Relaxed structures: SrIn2O4

Biaxial strain was applied to SrIn2O4 in the (001) plane. Positive strain is tensile. The atoms and the rest of the lattice relaxed, so that the only stress is the imposed one.

SrIn2O4 (Pnma), relaxed in r2SCAN:
{"group": "Pnma", "cell": {"a": 9.847, "b": 3.275, "c": 11.537}, "sites": [["In", "4c", 0.0693, 0.25, 0.6113], ["In", "4c", 0.0813, 0.25, 0.1061], ["O", "4c", 0.0228, 0.75, 0.2172], ["O", "4c", 0.0806, 0.25, 0.4256], ["O", "4c", 0.1208, 0.75, 0.9789], ["O", "4c", 0.2066, 0.75, 0.6667], ["Sr", "4c", 0.244, 0.25, 0.8472]]}

SrIn2O4 (Pnma), -1.6% biaxial strain in the (001) plane, relaxed in r2SCAN:
{"group": "Pnma", "cell": {"a": 9.693, "b": 3.224, "c": 11.681}, "sites": [["In", "4c", 0.0698, 0.25, 0.6107], ["In", "4c", 0.0814, 0.25, 0.1056], ["O", "4c", 0.0219, 0.75, 0.2174], ["O", "4c", 0.0812, 0.25, 0.4261], ["O", "4c", 0.1224, 0.75, 0.9795], ["O", "4c", 0.2068, 0.75, 0.6674], ["Sr", "4c", 0.243, 0.25, 0.8458]]}

SrIn2O4 (Pnma), -1.6% biaxial strain in the (001) plane, relaxed in PBEsol:
{"group": "Pnma", "cell": {"a": 9.651, "b": 3.223, "c": 11.654}, "sites": [["In", "4c", 0.0705, 0.25, 0.6105], ["In", "4c", 0.0812, 0.25, 0.1058], ["O", "4c", 0.0221, 0.75, 0.2176], ["O", "4c", 0.0821, 0.25, 0.4257], ["O", "4c", 0.1237, 0.75, 0.9791], ["O", "4c", 0.2068, 0.75, 0.6693], ["Sr", "4c", 0.243, 0.25, 0.8458]]}

SrIn2O4 (Pnma), -0.8% biaxial strain in the (001) plane, relaxed in r2SCAN:
{"group": "Pnma", "cell": {"a": 9.772, "b": 3.25, "c": 11.606}, "sites": [["In", "4c", 0.0696, 0.25, 0.611], ["In", "4c", 0.0813, 0.25, 0.1059], ["O", "4c", 0.0223, 0.75, 0.2173], ["O", "4c", 0.0808, 0.25, 0.4258], ["O", "4c", 0.1216, 0.75, 0.9792], ["O", "4c", 0.2067, 0.75, 0.667], ["Sr", "4c", 0.2436, 0.25, 0.8466]]}

SrIn2O4 (Pnma), -0.8% biaxial strain in the (001) plane, relaxed in PBEsol:
{"group": "Pnma", "cell": {"a": 9.73, "b": 3.249, "c": 11.577}, "sites": [["In", "4c", 0.0703, 0.25, 0.6108], ["In", "4c", 0.0812, 0.25, 0.106], ["O", "4c", 0.0224, 0.75, 0.2175], ["O", "4c", 0.0817, 0.25, 0.4254], ["O", "4c", 0.1228, 0.75, 0.9788], ["O", "4c", 0.2067, 0.75, 0.6689], ["Sr", "4c", 0.2436, 0.25, 0.8466]]}

SrIn2O4 (Pnma), +0.8% biaxial strain in the (001) plane, relaxed in r2SCAN:
{"group": "Pnma", "cell": {"a": 9.93, "b": 3.302, "c": 11.456}, "sites": [["In", "4c", 0.0695, 0.25, 0.6116], ["In", "4c", 0.081, 0.25, 0.1063], ["O", "4c", 0.023, 0.75, 0.2172], ["O", "4c", 0.0801, 0.25, 0.4252], ["O", "4c", 0.1201, 0.75, 0.9786], ["O", "4c", 0.2068, 0.75, 0.6662], ["Sr", "4c", 0.245, 0.25, 0.8482]]}

SrIn2O4 (Pnma), +0.8% biaxial strain in the (001) plane, relaxed in PBEsol:
{"group": "Pnma", "cell": {"a": 9.887, "b": 3.302, "c": 11.426}, "sites": [["In", "4c", 0.0701, 0.25, 0.6114], ["In", "4c", 0.081, 0.25, 0.1064], ["O", "4c", 0.0234, 0.75, 0.2173], ["O", "4c", 0.0811, 0.25, 0.4247], ["O", "4c", 0.1213, 0.75, 0.978], ["O", "4c", 0.2068, 0.75, 0.668], ["Sr", "4c", 0.245, 0.25, 0.8481]]}

SrIn2O4 (Pnma), +1.6% biaxial strain in the (001) plane, relaxed in r2SCAN:
{"group": "Pnma", "cell": {"a": 10.009, "b": 3.328, "c": 11.382}, "sites": [["In", "4c", 0.0694, 0.25, 0.6119], ["In", "4c", 0.0807, 0.25, 0.1065], ["O", "4c", 0.0236, 0.75, 0.2171], ["O", "4c", 0.0798, 0.25, 0.4249], ["O", "4c", 0.1194, 0.75, 0.9782], ["O", "4c", 0.2069, 0.75, 0.6657], ["Sr", "4c", 0.2458, 0.25, 0.849]]}

SrIn2O4 (Pnma), +1.6% biaxial strain in the (001) plane, relaxed in PBEsol:
{"group": "Pnma", "cell": {"a": 9.965, "b": 3.328, "c": 11.351}, "sites": [["In", "4c", 0.07, 0.25, 0.6117], ["In", "4c", 0.0807, 0.25, 0.1066], ["O", "4c", 0.024, 0.75, 0.2173], ["O", "4c", 0.0808, 0.25, 0.4244], ["O", "4c", 0.1205, 0.75, 0.9776], ["O", "4c", 0.2069, 0.75, 0.6676], ["Sr", "4c", 0.2458, 0.25, 0.8489]]}

SrIn2O4 (Pnma), +1.6% biaxial strain in the (001) plane, other dimensions held, relaxed in r2SCAN:
{"group": "Pnma", "cell": {"a": 10.009, "b": 3.328, "c": 11.53}, "sites": [["In", "4c", 0.0686, 0.25, 0.6118], ["In", "4c", 0.0811, 0.25, 0.1063], ["O", "4c", 0.024, 0.75, 0.2171], ["O", "4c", 0.0799, 0.25, 0.4257], ["O", "4c", 0.119, 0.75, 0.9784], ["O", "4c", 0.2063, 0.75, 0.6655], ["Sr", "4c", 0.2448, 0.25, 0.8486]]}

SrIn2O4 (Pnma), +1.6% biaxial strain in the (001) plane, other dimensions held, relaxed in PBEsol:
{"group": "Pnma", "cell": {"a": 9.965, "b": 3.328, "c": 11.5}, "sites": [["In", "4c", 0.0691, 0.25, 0.6117], ["In", "4c", 0.0811, 0.25, 0.1063], ["O", "4c", 0.0245, 0.75, 0.2172], ["O", "4c", 0.0809, 0.25, 0.4253], ["O", "4c", 0.1201, 0.75, 0.9778], ["O", "4c", 0.2063, 0.75, 0.6674], ["Sr", "4c", 0.2448, 0.25, 0.8485]]}
